In2Al2PSb3 (Cm)

The starting structure is that of InSb (F-43m), with 1/4 of the Sb replaced by P and 1/2 of the In replaced by Al in one ordered arrangement.

Method
HSE06: hybrid DFT (our DFT code), gave the structure
r2SCAN: meta-GGA DFT (our DFT code), relaxed for itself
r2SCAN+D3(BJ)-ATM+SOC: meta-GGA DFT (our DFT code), at the HSE06 geometry

Computing times, on virtual CPUs of a shared AMD EPYC server
Method | k-points | One run
HSE06 (our DFT code) | 6×6×4 | 2.1 min on 4 CPUs
HSE06 (VASP) | 4×4×2 | not given
r2SCAN (our DFT code) | 6×6×4 | 83 s on 2 CPUs
r2SCAN+D3(BJ)-ATM+SOC (our DFT code) | 6×6×4 | 2.1 min on 2 CPUs
HSEsol (VASP) | 4×4×2 | not given
One run is the wall time to compute the 8-atom cell from scratch, at fixed geometry with those k-points, plus any analysis of its bands, orbitals and charges, which differs between methods. Semilocal runs correct the energies, forces and stresses of HSE06 (VASP) and HSEsol (VASP) for a coarse k-mesh, and a single run's time leaves them out.

The formation energy's elemental references include orthorhombic P.

Structure
data_In2Al2PSb3
_symmetry_space_group_name_H-M 'Cm'
_symmetry_Int_Tables_number 8
_cell_length_a 14.525
_cell_length_b 4.381
_cell_length_c 7.553
_cell_angle_alpha 90
_cell_angle_beta 99.8
_cell_angle_gamma 90
loop_
_atom_site_label
_atom_site_fract_x
_atom_site_fract_y
_atom_site_fract_z
Al1 0.0023 0 0.9967
Al2 0.2562 0 0.7322
P1 0.3078 0 0.4477
In1 0.4869 0 0.504
In2 0.7538 0 0.2673
Sb1 0.8163 0 0.9254
Sb2 0.0695 0 0.6949
Sb3 0.5572 0 0.1819

Properties
Property | Method and value
Band gap (eV) | HSE06 gives 0.88, r2SCAN gives 0.60, r2SCAN+D3(BJ)-ATM+SOC gives 0.47
Formation energy (eV/atom) | HSE06 gives −0.281, r2SCAN gives −0.288
Volume per atom (Å³) | HSE06 gives 29.60, r2SCAN gives 29.72
Harmonic-mean electron mass (m_e) | r2SCAN gives 0.092, r2SCAN+D3(BJ)-ATM+SOC gives 0.090

In HSE06 the gap is direct; the valence edge is mainly Sb p. Local-orbital LDA in the program CP2K disagrees on the band gap, giving 0.12 eV. PBEsol in our DFT code disagrees on the formation energy, giving −0.130 eV/atom.

Stability
At 0 K, PBEsol in our DFT code finds no imaginary vibration at the zone centre.